Monoclinic SnGeS2 from first principles

This crystal was built from SnGeTe2 (Cm; itself made from GeTe by substitution) by replacing Te by S.

How was it computed?
Structure relaxed by PBEsol in the program VASP. Also run on that structure: G0W0@LDA (ABINIT). Relaxed separately: the machine-learned potential PET-OMat-S and rSCAN (VASP).

Computing times, on virtual CPUs of a shared server
Method | k-points | One run
PBEsol (VASP) | 8×8×4 | not given
rSCAN (VASP) | 8×8×4 | not given
HSE06 (PySCF) | 5×5×3 | 24 min on 1 CPU
G0W0@LDA (ABINIT) | 4×4×2 | not given
PET-OMat-S | n/a | under 1 s on 1 CPU
One run is the wall time to compute the 4-atom cell from scratch, at fixed geometry with those k-points, plus any analysis of its bands, orbitals and charges, which differs between methods.

The G0W0@LDA k-mesh misses a band edge, which was reached by a step of 0.40 eV along the PBEsol bands. The formation energy's elemental references include the S8 molecule.

Where are the atoms?
The crystal is monoclinic (Cm). Its primitive cell in extended XYZ format, in Å:
4
Lattice="-2.0073 -3.3938 -0.0085 -3.9429 -0.0078 -0.0085 1.9443 1.1115 -6.421" pbc="T T T"
Ge -5.929 -3.389 -0.032
Sn -2.04 -1.166 -3.233
S -0.19 -0.109 -4.993
S -4.134 -2.363 -1.552

Sn has 6 S at 2.76 to 2.94 Å; Ge has 6 S at 2.57 to 2.87 Å.

What is known of its stability?
The polar vibrations of monochalcogenides of Ge, Sn or Pb are sensitive to the pseudopotential, the basis and, with a narrow gap or none, the k-mesh. Under one functional, two programs can differ on them by tens of cm⁻¹, and even on whether the cell is stable, so a difference between methods needn't come from the functional. At 0 K, PBEsol finds no imaginary vibration at the zone centre.

What does the calculation predict?
Property | PBEsol | G0W0@LDA | PET-OMat-S | rSCAN
Band gap (eV) | n/a | 0.00 | n/a | 0.37
Formation energy (eV/atom) | −0.354 | n/a | −0.314 | −0.292
Volume per atom (Å³) | 21.47 | n/a | 23.37 | 23.30
Bulk modulus (GPa) | 49 | n/a | 34 | n/a
Highest TO phonon at Γ (cm⁻¹) | 235 | n/a | 240 | n/a

Local-orbital PBEsol in the program SIESTA disagrees on the formation energy, giving −0.505 eV/atom.